Relaxed structures: Ba2AlNbO6

One point defect at a time was put into Ba2AlNbO6: Ba vacancy; Al interstitial; H interstitial. The perfect cell has 30 atoms. Its lattice was held, and the atoms relaxed.

Ba2AlNbO6 (P4/mmm), relaxed in r2SCAN:
{"group": "P4/mmm", "cell": {"a": 4.012, "c": 7.999}, "sites": [["Al", "1d", 0.5, 0.5, 0.5], ["Ba", "2g", 0, 0, 0.2735], ["Nb", "1c", 0.5, 0.5, 0], ["O", "2e", 0, 0.5, 0.5], ["O", "2f", 0, 0.5, 0], ["O", "2h", 0.5, 0.5, 0.2463]]}

A neutral Ba vacancy in Ba2AlNbO6 (P4/mmm), 30-atom cell, spin-polarized, relaxed in r2SCAN:
{"group": "Cmm2", "cell": {"a": 5.674, "b": 17.021, "c": 7.999}, "sites": [["Al", "2b", 0, 0.5, 0.4948], ["Al", "4e", 0, 0.167, 0.4967], ["Ba", "2a", 0, 0, 0.7278], ["Ba", "4e", 0, 0.3312, 0.74], ["Ba", "4e", 0, 0.3353, 0.2647], ["Nb", "2b", 0, 0.5, 0.0096], ["Nb", "4e", 0, 0.1634, 0.0068], ["O", "2b", 0, 0.5, 0.2476], ["O", "2b", 0, 0.5, 0.7498], ["O", "4c", 0.25, 0.25, 0.0001], ["O", "4c", 0.25, 0.25, 0.4988], ["O", "4e", 0, 0.1662, 0.7505], ["O", "4e", 0, 0.1691, 0.2484], ["O", "8f", 0.2453, 0.4151, 0.9967], ["O", "8f", 0.2468, 0.4156, 0.4995]]}

A neutral Ba vacancy in Ba2AlNbO6 (P4/mmm), 30-atom cell, spin-polarized, relaxed in PBEsol:
{"group": "Cmm2", "cell": {"a": 5.647, "b": 16.942, "c": 7.952}, "sites": [["Al", "2b", 0, 0.5, 0.4957], ["Al", "4e", 0, 0.1641, 0.4962], ["Ba", "2a", 0, 0, 0.7249], ["Ba", "4e", 0, 0.3316, 0.7376], ["Ba", "4e", 0, 0.3356, 0.2664], ["Nb", "2b", 0, 0.5, 0.0088], ["Nb", "4e", 0, 0.1638, 0.0057], ["O", "2b", 0, 0.5, 0.2484], ["O", "2b", 0, 0.5, 0.7498], ["O", "4c", 0.25, 0.25, 0.4984], ["O", "4c", 0.25, 0.25, 0], ["O", "4e", 0, 0.1664, 0.7502], ["O", "4e", 0, 0.1687, 0.2489], ["O", "8f", 0.2449, 0.4151, 0.9961], ["O", "8f", 0.2461, 0.4152, 0.5018]]}

A neutral Al interstitial in Ba2AlNbO6 (P4/mmm), 30-atom cell, spin-polarized, relaxed in r2SCAN:
31
Lattice="4.0118 0 4.0118 0 7.9986 0 -4.0118 0 8.0236" pbc="T T T"
O 1.781 5.903 1.841
O 1.861 2.073 1.881
O 0 4.148 1.918
Al 0 5.906 1.918
O 0 7.701 1.918
O -1.961 0.012 3.941
O 2.006 0.035 3.924
O 2.006 4.026 3.924
Ba 0.03 2.156 3.985
O -1.925 3.996 3.978
Ba 0.053 5.844 4.467
Nb -2.006 0.042 5.93
Nb 1.983 0.102 5.948
O -2.006 2.076 5.93
Al -2.006 3.937 5.93
O -2.006 5.893 5.93
O 0.035 0.036 5.99
O 2.151 2.073 5.966
Al 2.023 3.929 6.024
O 0.109 3.974 6.033
O 2.231 5.903 6.007
O -2.051 0.012 7.919
Ba 0 2.126 7.936
O -2.087 3.996 7.881
Ba 0 5.853 7.936
Al -2.023 3.929 9.847
O -0.109 3.974 9.839
O -0.035 0.036 9.881
Nb -1.983 0.102 9.923
Ba -0.053 5.844 11.405
Ba -0.03 2.156 11.886

A neutral Al interstitial in Ba2AlNbO6 (P4/mmm), 30-atom cell, spin-polarized, relaxed in PBEsol (doubtful):
31
Lattice="3.9932 0 3.9932 0 7.9523 0 -3.9932 0 7.9864" pbc="T T T"
O 1.791 5.88 1.838
O 1.862 2.051 1.889
O 0 4.112 1.909
Al 0 5.877 1.909
O 0 7.676 1.909
O 1.997 0.016 3.906
O -1.922 3.972 3.948
O 1.997 4 3.906
Ba 0.019 2.137 3.965
Ba 0.045 5.825 4.455
Nb -1.997 0.038 5.902
Nb 1.972 0.096 5.927
O -1.997 2.057 5.902
O 2.132 2.051 5.922
Al -1.997 3.914 5.902
O -1.997 5.867 5.902
O 0.02 0.039 5.962
O 0.089 3.949 6
Al 2.007 3.907 5.98
O 2.202 5.88 5.973
O -2.036 0.016 7.895
O 2.036 0.016 7.903
Ba 0 2.108 7.899
O -2.071 3.972 7.857
Ba 0 5.819 7.899
O -0.02 0.039 9.836
Al -2.007 3.907 9.818
O -0.089 3.949 9.798
Nb -1.972 0.096 9.871
Ba -0.045 5.825 11.343
Ba -0.019 2.137 11.832

A neutral H interstitial in Ba2AlNbO6 (P4/mmm), 30-atom cell, relaxed in r2SCAN:
31
Lattice="4.0118 0 4.0118 0 7.9986 0 -4.0118 0 8.0236" pbc="T T T"
H -0.391 3.999 1.308
O -0.053 0 1.858
O 0.302 3.999 2.011
O 1.939 0 3.862
Ba -0.044 2.125 3.88
Ba -0.044 5.873 3.88
O 2.204 3.999 4.316
Nb -2.056 0 5.851
O -0.069 0 5.87
Nb 1.949 0 5.883
O -2.091 1.992 5.855
Al -2.104 3.999 5.857
O -0.182 3.999 5.863
O -2.091 6.006 5.855
O 1.901 1.972 5.965
Al 1.609 3.999 6.016
O 1.901 6.027 5.965
O -2.094 3.999 7.809
O 1.905 3.999 7.84
O -2.066 0 7.877
O 1.963 0 7.896
Ba -0.074 2.063 7.874
Ba -0.074 5.935 7.874
Al -1.9 3.999 9.621
O -0.077 3.999 9.848
Nb -2.073 0 9.88
O -0.058 0 9.884
O -2.009 1.997 9.868
O -2.009 6.001 9.868
Ba -0.066 2.065 11.833
Ba -0.066 5.933 11.833

A neutral H interstitial in Ba2AlNbO6 (P4/mmm), 30-atom cell, relaxed in PBEsol:
31
Lattice="3.9932 0 3.9932 0 7.9523 0 -3.9932 0 7.9864" pbc="T T T"
H -0.426 3.976 1.222
O -0.052 0 1.851
O 0.236 3.976 1.982
O 1.932 0 3.85
Ba -0.049 2.113 3.863
Ba -0.049 5.839 3.863
O 2.185 3.976 4.23
Nb -2.041 0 5.828
O -0.06 0 5.845
O -2.076 1.981 5.835
Al -2.094 3.976 5.835
O -0.171 3.976 5.835
O -2.076 5.971 5.835
Nb 1.943 0 5.857
O 1.902 1.973 5.93
O 1.902 5.979 5.93
Al 1.628 3.976 5.979
O -2.05 0 7.845
Ba -0.073 2.064 7.843
O -2.082 3.976 7.793
O 1.898 3.976 7.818
Ba -0.073 5.888 7.843
O 1.957 0 7.857
Al -1.905 3.976 9.629
Nb -2.061 0 9.84
O -0.056 0 9.842
O -2.006 1.991 9.84
O -0.067 3.976 9.815
O -2.006 5.962 9.84
Ba -0.05 2.042 11.775
Ba -0.05 5.911 11.775
